Relaxed structures: ScAlN2

One point defect at a time was put into ScAlN2: N vacancy (site 5 of 8); Al vacancy (site 1 of 4); Al vacancy (site 3 of 4). The perfect cell has 32 atoms. Its lattice was held, and the atoms relaxed.

A neutral N vacancy (site 5 of 8) in ScAlN2 (Pm), 32-atom cell, relaxed in r2SCAN:
31
Lattice="0 6.6419 0 -5.812 3.321 -0.0036 0.0075 3.321 10.1541" pbc="T T T"
Sc -1.068 3.333 0.043
Al -3.849 4.981 0.029
Sc -1.068 6.63 0.043
Al -3.843 8.302 0.042
N -3.722 4.981 1.92
N -3.703 8.302 1.937
N -1.109 3.33 2.162
N -1.109 6.633 2.162
Sc -4.807 6.648 2.434
Sc -4.807 9.957 2.434
Al -1.96 8.302 2.635
Al -1.991 4.981 2.709
N -4.8 6.647 4.538
N -4.8 9.958 4.538
N -1.926 8.302 4.554
Al -0.876 3.294 4.964
Al -3.924 4.981 4.986
Al -0.876 6.669 4.964
Al -3.873 8.302 5.022
N -0.922 3.335 6.852
N -3.867 4.981 6.85
N -0.922 6.628 6.852
N -3.895 8.302 6.884
Sc -1.938 4.981 7.45
Sc -1.941 8.302 7.404
Sc -4.819 6.636 7.553
Sc -4.819 9.969 7.553
N -2.065 4.981 9.541
N -2.081 8.302 9.509
N -4.778 6.636 9.76
N -4.778 9.968 9.76

A neutral N vacancy (site 5 of 8) in ScAlN2 (Pm), 32-atom cell, relaxed in PBEsol:
31
Lattice="0 6.6691 0 -5.8503 3.3345 -0.0051 0.0103 3.3345 9.9239" pbc="T T T"
Sc -1.067 3.348 0.013
Al -3.866 5.002 0.019
Sc -1.067 6.655 0.013
Al -3.863 8.336 0.023
N -3.742 5.002 1.927
N -3.729 8.336 1.924
N -1.106 3.345 2.129
N -1.106 6.659 2.129
Sc -4.84 6.675 2.34
Sc -4.84 9.997 2.34
Al -1.99 5.002 2.644
Al -1.968 8.336 2.559
N -4.838 6.674 4.443
N -4.838 9.999 4.443
N -1.943 8.336 4.48
Al -0.89 3.308 4.826
Al -0.89 6.696 4.826
Al -3.953 5.002 4.853
Al -3.904 8.336 4.882
N -0.931 3.353 6.726
N -3.894 5.002 6.721
N -0.931 6.651 6.726
N -3.921 8.336 6.753
Sc -1.956 8.336 7.203
Sc -1.956 5.002 7.264
Sc -4.854 6.665 7.361
Sc -4.854 10.008 7.361
N -2.065 5.002 9.342
N -2.084 8.336 9.306
N -4.807 6.665 9.562
N -4.807 10.008 9.562

A neutral Al vacancy (site 1 of 4) in ScAlN2 (Pm), 32-atom cell, spin-polarized, relaxed in r2SCAN (doubtful):
31
Lattice="0 6.6419 0 -5.812 3.321 -0.0036 0.0075 3.321 10.1541" pbc="T T T"
Sc -1.052 3.298 0.001
Sc -1.052 6.665 0.001
Al -3.846 8.302 0.029
Al -3.833 4.981 0.065
N -3.702 8.302 1.914
N -3.697 4.981 1.968
N -1.083 3.298 2.077
N -1.083 6.665 2.077
Sc -4.801 6.646 2.471
Sc -4.801 9.959 2.471
Al -1.918 4.981 2.598
Al -1.947 8.302 2.601
N -1.634 4.981 4.495
N -4.962 6.894 4.547
N -1.935 8.302 4.539
N -4.962 9.711 4.547
Al -0.949 3.288 5.036
Al -0.949 6.675 5.036
Al -3.833 8.302 5.077
N -0.943 3.304 6.921
N -3.938 4.981 6.897
N -0.943 6.659 6.921
N -3.858 8.302 6.926
Sc -1.96 4.981 7.344
Sc -4.842 6.669 7.547
Sc -1.948 8.302 7.511
Sc -4.842 9.936 7.547
N -2.104 4.981 9.446
N -2.055 8.302 9.583
N -4.762 6.651 9.737
N -4.762 9.954 9.737

A neutral Al vacancy (site 1 of 4) in ScAlN2 (Pm), 32-atom cell, spin-polarized, relaxed in PBEsol:
31
Lattice="0 6.6691 0 -5.8503 3.3345 -0.0051 0.0103 3.3345 9.9239" pbc="T T T"
Al -3.861 5.002 0.027
Al -3.87 8.336 0.018
N -3.732 5.002 1.948
N -3.738 8.336 1.917
N -1.076 3.31 2.036
N -1.076 6.694 2.036
Sc -4.834 6.668 2.407
Sc -4.834 10.005 2.407
Al -1.929 5.002 2.518
Al -1.954 8.336 2.523
N -1.646 5.002 4.426
N -4.996 6.918 4.494
N -1.945 8.336 4.465
N -4.996 9.755 4.494
Al -0.963 3.297 4.93
Al -0.963 6.707 4.93
Al -3.844 8.336 4.958
N -3.966 5.002 6.624
N -0.961 3.324 6.823
N -0.961 6.68 6.823
N -3.882 8.336 6.809
Sc -2.011 5.002 7.149
Sc -4.863 6.669 7.308
Sc -1.967 8.336 7.336
Sc -4.863 10.004 7.308
N -2.11 5.002 9.252
N -2.051 8.336 9.395
N -4.784 6.671 9.512
N -4.784 10.002 9.512
Sc -1.028 6.642 9.879
Sc -1.028 10.03 9.879

A neutral Al vacancy (site 3 of 4) in ScAlN2 (Pm), 32-atom cell, spin-polarized, relaxed in r2SCAN (doubtful: the cell, or its vacuum, may be too small for this result):
31
Lattice="0 6.6419 0 -5.812 3.321 -0.0036 0.0075 3.321 10.1541" pbc="T T T"
Al -3.855 8.302 0.004
Al -3.804 4.981 0.073
N -0.838 2.365 1.882
N -3.644 4.981 1.933
N -0.838 7.598 1.882
N -3.778 8.302 1.904
Sc -4.736 6.541 2.391
Sc -4.736 10.064 2.391
Al -2.242 8.302 2.844
N -4.868 6.637 4.523
N -4.868 9.968 4.523
N -2.01 8.302 4.652
N -1.904 4.981 4.849
Al -3.842 4.981 4.99
Al -0.944 3.356 5.078
Al -0.944 6.607 5.078
Al -3.994 8.302 5.073
N -3.943 4.981 6.863
N -3.939 8.302 6.911
N -0.905 3.278 6.987
N -0.905 6.685 6.987
Sc -1.964 4.981 7.262
Sc -1.983 8.302 7.442
Sc -4.809 6.622 7.595
Sc -4.809 9.983 7.595
N -2.124 4.981 9.408
N -2.041 8.302 9.561
N -4.765 6.641 9.78
N -4.765 9.964 9.78
Sc -1.061 6.581 10.06
Sc -1.061 10.024 10.06

A neutral Al vacancy (site 3 of 4) in ScAlN2 (Pm), 32-atom cell, spin-polarized, relaxed in PBEsol (doubtful: the cell, or its vacuum, may be too small for this result):
31
Lattice="0 6.6691 0 -5.8503 3.3345 -0.0051 0.0103 3.3345 9.9239" pbc="T T T"
Al -3.815 5.002 0.074
N -0.841 2.367 1.815
N -0.841 7.637 1.815
N -3.817 8.336 1.893
N -3.686 5.002 1.957
Sc -4.795 6.574 2.297
Sc -4.795 10.098 2.297
Al -2.255 8.336 2.779
N -4.907 6.667 4.427
N -4.907 10.006 4.427
N -2.011 8.336 4.596
N -1.897 5.002 4.73
Al -3.853 5.002 4.814
Al -4.035 8.336 4.941
Al -0.938 3.371 4.967
Al -0.938 6.633 4.967
N -3.962 5.002 6.701
N -3.965 8.336 6.782
N -0.91 3.302 6.898
N -0.91 6.701 6.898
Sc -1.989 5.002 7.091
Sc -2.001 8.336 7.241
Sc -4.828 6.644 7.407
Sc -4.828 10.029 7.407
N -2.141 5.002 9.198
N -2.043 8.336 9.357
N -4.786 6.67 9.58
N -4.786 10.003 9.58
Sc -1.058 6.606 9.769
Sc -1.058 10.066 9.769
Al -3.864 11.671 9.919
